Computed properties of BaSn2S3 (P-3m1)

BaSn2S3 was derived from CaSn2S3 (P-3m1) by replacing Ca by Ba.

Method
Structure relaxed by r2SCAN in the program VASP. Also run on that structure: the hybrid HSE06 (VASP). Relaxed separately: PBEsol (VASP).

Computing times, on virtual CPUs of a shared Intel Xeon server
Method | k-points | One run
r2SCAN (VASP) | 10×10×4 | not given
r2SCAN (GPAW) | 10×10×4 | 2.8 min on 6 CPUs
PBEsol (VASP) | 10×10×4 | not given
SCAN (GPAW) | 10×10×4 | 6.5 min on 2 CPUs
TM (VASP) | 10×10×4 | not given
B3PW91 (VASP) | 6×6×2 | not given
HSE06 (VASP) | 10×10×4 | not given
One run is the wall time to compute the 6-atom cell from scratch, at fixed geometry with those k-points, plus any analysis of its bands, orbitals and charges, which differs between methods. HSE06 (VASP) takes its exact exchange from every second k-point along each axis.

A machine-learned potential finds that this structure, once disturbed, distorts and gains at least 43 meV per atom. The formation energy's elemental references include the S8 molecule.

Structure
The crystal is trigonal (P-3m1). Its primitive cell in fractional coordinates:
a, b, c = 4.275, 4.275, 10.433 Å; α, β, γ = 90°, 90°, 120°
S 0 0 0.5
S 0.3333 0.6667 0.8155
S 0.6667 0.3333 0.1845
Ba 0 0 0
Sn 0.3333 0.6667 0.3444
Sn 0.6667 0.3333 0.6556

Ba has 6 S at 3.13 Å; Sn has 6 S at 2.95 to 2.98 Å.

Properties
Property | Method and value
Band gap (eV) | r2SCAN gives 0.76, HSE06 gives 1.06, PBEsol gives 0.41
Formation energy (eV/atom) | r2SCAN gives −1.023, PBEsol gives −0.969
Volume per atom (Å³) | r2SCAN gives 27.51, PBEsol gives 26.51
Harmonic-mean electron mass (m_e) | r2SCAN gives 0.258, PBEsol gives 0.219
Harmonic-mean hole mass (m_e) | r2SCAN gives 0.39, PBEsol gives 0.34

In r2SCAN the gap is indirect; the valence edge is mainly S p and Sn s; the conduction edge is mainly Sn p and S s. The hybrid B3PW91 in the program VASP disagrees on the band gap, giving 1.47 eV.

Stability
At 0 K, the machine-learned potential PET-MAD-S 1.6 finds it unstable, with imaginary vibration at the zone centre (down to 45i cm⁻¹).